Relaxed structures: Lu6WO12

In Lu6WO12, every W atom was replaced by Mo or Te. Each began in the structure of Lu6WO12, and the atoms and the lattice relaxed within its symmetry.

Lu6WO12 (R-3), relaxed in HSE06 (VASP):
{"group": "R-3", "cell": {"a": 9.648, "c": 9.172}, "sites": [["Lu", "18f", 0.0395, 0.7863, 0.6426], ["O", "18f", 0.0301, 0.8085, 0.3988], ["O", "18f", 0.0334, 0.8512, 0.8859], ["W", "3a", 0, 0, 0]]}
